Relaxed structures: TaRu3Si2

In TaRu3Si2, a fraction x of the Ru atoms was replaced by Ir. Every composition used one cell of 12 atoms with 6 of these sites, and the atoms and the lattice relaxed.

TaRu3Si2 (P4/mmm), relaxed in PBEsol (our DFT code):
{"group": "P4/mmm", "cell": {"a": 2.91, "c": 9.44}, "sites": [["Ru", "1d", 0.5, 0.5, 0.5], ["Ru", "2h", 0.5, 0.5, 0.196], ["Si", "2g", 0, 0, 0.3414], ["Ta", "1a", 0, 0, 0]]}

TaRu3Si2 (P4/mmm), relaxed in rev-vdW-DF2 (VASP):
{"group": "P4/mmm", "cell": {"a": 2.93, "c": 9.499}, "sites": [["Ru", "1d", 0.5, 0.5, 0.5], ["Ru", "2h", 0.5, 0.5, 0.1956], ["Si", "2g", 0, 0, 0.3412], ["Ta", "1a", 0, 0, 0]]}

TaRu3Si2 (P4/mmm), relaxed in OFR2 (VASP):
{"group": "P4/mmm", "cell": {"a": 2.914, "c": 9.451}, "sites": [["Ru", "1d", 0.5, 0.5, 0.5], ["Ru", "2h", 0.5, 0.5, 0.1962], ["Si", "2g", 0, 0, 0.3416], ["Ta", "1a", 0, 0, 0]]}

TaRu3Si2 (P4/mmm), relaxed in r2SCAN+D3(BJ) (our DFT code):
{"group": "P4/mmm", "cell": {"a": 2.903, "c": 9.439}, "sites": [["Ru", "1d", 0.5, 0.5, 0.5], ["Ru", "2h", 0.5, 0.5, 0.1972], ["Si", "2g", 0, 0, 0.342], ["Ta", "1a", 0, 0, 0]]}

TaRu3Si2 (P4/mmm), relaxed in HISS (our DFT code):
{"group": "P4/mmm", "cell": {"a": 2.902, "c": 9.358}, "sites": [["Ru", "1d", 0.5, 0.5, 0.5], ["Ru", "2h", 0.5, 0.5, 0.1967], ["Si", "2g", 0, 0, 0.3425], ["Ta", "1a", 0, 0, 0]]}

TaRu3Si2 (P4/mmm), relaxed in HSE06 (our DFT code):
{"group": "P4/mmm", "cell": {"a": 2.908, "c": 9.423}, "sites": [["Ru", "1d", 0.5, 0.5, 0.5], ["Ru", "2h", 0.5, 0.5, 0.1973], ["Si", "2g", 0, 0, 0.3421], ["Ta", "1a", 0, 0, 0]]}

Ta2IrRu5Si4 (I4/mmm), relaxed in PBEsol (our DFT code):
{"group": "I4/mmm", "cell": {"a": 4.097, "c": 19.186}, "sites": [["Ir", "2b", 0, 0, 0.5], ["Ru", "2a", 0, 0, 0], ["Ru", "4e", 0, 0, 0.1503], ["Ru", "4e", 0, 0, 0.3498], ["Si", "8g", 0, 0.5, 0.0811], ["Ta", "4d", 0, 0.5, 0.25]]}

Ta2IrRu5Si4 (I4/mmm), relaxed in rev-vdW-DF2 (VASP):
{"group": "I4/mmm", "cell": {"a": 4.125, "c": 19.311}, "sites": [["Ir", "2b", 0, 0, 0.5], ["Ru", "2a", 0, 0, 0], ["Ru", "4e", 0, 0, 0.1504], ["Ru", "4e", 0, 0, 0.3495], ["Si", "8g", 0, 0.5, 0.0812], ["Ta", "4d", 0, 0.5, 0.25]]}

Ta2IrRu5Si4 (I4/mmm), relaxed in OFR2 (VASP):
{"group": "I4/mmm", "cell": {"a": 4.102, "c": 19.217}, "sites": [["Ir", "2b", 0, 0, 0.5], ["Ru", "2a", 0, 0, 0], ["Ru", "4e", 0, 0, 0.1501], ["Ru", "4e", 0, 0, 0.3499], ["Si", "8g", 0, 0.5, 0.0811], ["Ta", "4d", 0, 0.5, 0.25]]}

Ta2IrRu5Si4 (I4/mmm), relaxed in HISS (our DFT code):
{"group": "I4/mmm", "cell": {"a": 4.076, "c": 19.114}, "sites": [["Ir", "2b", 0, 0, 0.5], ["Ru", "2a", 0, 0, 0], ["Ru", "4e", 0, 0, 0.1491], ["Ru", "4e", 0, 0, 0.3515], ["Si", "8g", 0, 0.5, 0.0812], ["Ta", "4d", 0, 0.5, 0.25]]}

TaIr2RuSi2 (I4mm), relaxed in PBEsol (our DFT code):
{"group": "I4mm", "cell": {"a": 4.054, "c": 19.827}, "sites": [["Ir", "2a", 0, 0, 0.2501], ["Ir", "2a", 0, 0, 0.3996], ["Ir", "2a", 0, 0, 0.6015], ["Ir", "2a", 0, 0, 0.8982], ["Ru", "2a", 0, 0, 0.1027], ["Ru", "2a", 0, 0, 0.7504], ["Si", "4b", 0, 0.5, 0.1704], ["Si", "4b", 0, 0.5, 0.3266], ["Ta", "4b", 0, 0.5, 0.0018]]}

TaIr2RuSi2 (I4mm), relaxed in rev-vdW-DF2 (VASP):
{"group": "I4mm", "cell": {"a": 4.082, "c": 19.962}, "sites": [["Ir", "2a", 0, 0, 0.25], ["Ir", "2a", 0, 0, 0.4], ["Ir", "2a", 0, 0, 0.6013], ["Ir", "2a", 0, 0, 0.8984], ["Ru", "2a", 0, 0, 0.1023], ["Ru", "2a", 0, 0, 0.7505], ["Si", "4b", 0, 0.5, 0.1702], ["Si", "4b", 0, 0.5, 0.3267], ["Ta", "4b", 0, 0.5, 0.0018]]}

TaIr2RuSi2 (I4mm), relaxed in OFR2 (VASP):
{"group": "I4mm", "cell": {"a": 4.058, "c": 19.865}, "sites": [["Ir", "2a", 0, 0, 0.2501], ["Ir", "2a", 0, 0, 0.3995], ["Ir", "2a", 0, 0, 0.6016], ["Ir", "2a", 0, 0, 0.898], ["Ru", "2a", 0, 0, 0.1027], ["Ru", "2a", 0, 0, 0.7505], ["Si", "4b", 0, 0.5, 0.1704], ["Si", "4b", 0, 0.5, 0.3266], ["Ta", "4b", 0, 0.5, 0.0018]]}

TaIr2RuSi2 (I4mm), relaxed in r2SCAN+D3(BJ) (our DFT code):
{"group": "I4mm", "cell": {"a": 4.045, "c": 19.812}, "sites": [["Ir", "2a", 0, 0, 0.2502], ["Ir", "2a", 0, 0, 0.3988], ["Ir", "2a", 0, 0, 0.6023], ["Ir", "2a", 0, 0, 0.8974], ["Ru", "2a", 0, 0, 0.1032], ["Ru", "2a", 0, 0, 0.7505], ["Si", "4b", 0, 0.5, 0.1704], ["Si", "4b", 0, 0.5, 0.3265], ["Ta", "4b", 0, 0.5, 0.0019]]}

TaIr2RuSi2 (I4mm), relaxed in HISS (our DFT code):
{"group": "I4mm", "cell": {"a": 4.033, "c": 19.769}, "sites": [["Ir", "2a", 0, 0, 0.2505], ["Ir", "2a", 0, 0, 0.3977], ["Ir", "2a", 0, 0, 0.6038], ["Ir", "2a", 0, 0, 0.8963], ["Ru", "2a", 0, 0, 0.1042], ["Ru", "2a", 0, 0, 0.7506], ["Si", "4b", 0, 0.5, 0.1702], ["Si", "4b", 0, 0.5, 0.3263], ["Ta", "4b", 0, 0.5, 0.002]]}

TaIr2RuSi2 (I4mm), relaxed in HSE06 (our DFT code):
{"group": "I4mm", "cell": {"a": 4.049, "c": 19.835}, "sites": [["Ir", "2a", 0, 0, 0.2504], ["Ir", "2a", 0, 0, 0.3982], ["Ir", "2a", 0, 0, 0.6031], ["Ir", "2a", 0, 0, 0.8968], ["Ru", "2a", 0, 0, 0.1038], ["Ru", "2a", 0, 0, 0.7506], ["Si", "4b", 0, 0.5, 0.1702], ["Si", "4b", 0, 0.5, 0.3264], ["Ta", "4b", 0, 0.5, 0.0019]]}

Ta2Ir5RuSi4 (I4/mmm), relaxed in PBEsol (our DFT code):
{"group": "I4/mmm", "cell": {"a": 4.041, "c": 20.096}, "sites": [["Ir", "2b", 0, 0, 0.5], ["Ir", "4e", 0, 0, 0.1474], ["Ir", "4e", 0, 0, 0.3503], ["Ru", "2a", 0, 0, 0], ["Si", "8g", 0, 0.5, 0.077], ["Ta", "4d", 0, 0.5, 0.25]]}

Ta2Ir5RuSi4 (I4/mmm), relaxed in rev-vdW-DF2 (VASP):
{"group": "I4/mmm", "cell": {"a": 4.071, "c": 20.233}, "sites": [["Ir", "2b", 0, 0, 0.5], ["Ir", "4e", 0, 0, 0.1477], ["Ir", "4e", 0, 0, 0.3493], ["Ru", "2a", 0, 0, 0], ["Si", "8g", 0, 0.5, 0.0771], ["Ta", "4d", 0, 0.5, 0.25]]}

Ta2Ir5RuSi4 (I4/mmm), relaxed in OFR2 (VASP):
{"group": "I4/mmm", "cell": {"a": 4.045, "c": 20.148}, "sites": [["Ir", "2b", 0, 0, 0.5], ["Ir", "4e", 0, 0, 0.1472], ["Ir", "4e", 0, 0, 0.3502], ["Ru", "2a", 0, 0, 0], ["Si", "8g", 0, 0.5, 0.077], ["Ta", "4d", 0, 0.5, 0.25]]}

Ta2Ir5RuSi4 (I4/mmm), relaxed in HISS (our DFT code):
{"group": "I4/mmm", "cell": {"a": 4.02, "c": 20.024}, "sites": [["Ir", "2b", 0, 0, 0.5], ["Ir", "4e", 0, 0, 0.1452], ["Ir", "4e", 0, 0, 0.3534], ["Ru", "2a", 0, 0, 0], ["Si", "8g", 0, 0.5, 0.0768], ["Ta", "4d", 0, 0.5, 0.25]]}

TaIr3Si2 (P4/mmm), relaxed in r2SCAN (our DFT code):
{"group": "P4/mmm", "cell": {"a": 2.835, "c": 10.367}, "sites": [["Ir", "1d", 0.5, 0.5, 0.5], ["Ir", "2h", 0.5, 0.5, 0.1986], ["Si", "2g", 0, 0, 0.3414], ["Ta", "1a", 0, 0, 0]]}

TaIr3Si2 (P4/mmm), relaxed in PBEsol (our DFT code):
{"group": "P4/mmm", "cell": {"a": 2.832, "c": 10.316}, "sites": [["Ir", "1d", 0.5, 0.5, 0.5], ["Ir", "2h", 0.5, 0.5, 0.1964], ["Si", "2g", 0, 0, 0.3413], ["Ta", "1a", 0, 0, 0]]}

TaIr3Si2 (P4/mmm), relaxed in rev-vdW-DF2 (VASP):
{"group": "P4/mmm", "cell": {"a": 2.854, "c": 10.386}, "sites": [["Ir", "1d", 0.5, 0.5, 0.5], ["Ir", "2h", 0.5, 0.5, 0.1953], ["Si", "2g", 0, 0, 0.3411], ["Ta", "1a", 0, 0, 0]]}

TaIr3Si2 (P4/mmm), relaxed in OFR2 (VASP):
{"group": "P4/mmm", "cell": {"a": 2.835, "c": 10.347}, "sites": [["Ir", "1d", 0.5, 0.5, 0.5], ["Ir", "2h", 0.5, 0.5, 0.1965], ["Si", "2g", 0, 0, 0.3412], ["Ta", "1a", 0, 0, 0]]}

TaIr3Si2 (P4/mmm), relaxed in r2SCAN+D3(BJ) (our DFT code):
{"group": "P4/mmm", "cell": {"a": 2.822, "c": 10.333}, "sites": [["Ir", "1d", 0.5, 0.5, 0.5], ["Ir", "2h", 0.5, 0.5, 0.1985], ["Si", "2g", 0, 0, 0.3415], ["Ta", "1a", 0, 0, 0]]}

TaIr3Si2 (P4/mmm), relaxed in HISS (our DFT code):
{"group": "P4/mmm", "cell": {"a": 2.815, "c": 10.305}, "sites": [["Ir", "1d", 0.5, 0.5, 0.5], ["Ir", "2h", 0.5, 0.5, 0.1992], ["Si", "2g", 0, 0, 0.3413], ["Ta", "1a", 0, 0, 0]]}

TaIr3Si2 (P4/mmm), relaxed in HSE06 (our DFT code):
{"group": "P4/mmm", "cell": {"a": 2.829, "c": 10.33}, "sites": [["Ir", "1d", 0.5, 0.5, 0.5], ["Ir", "2h", 0.5, 0.5, 0.1985], ["Si", "2g", 0, 0, 0.3413], ["Ta", "1a", 0, 0, 0]]}
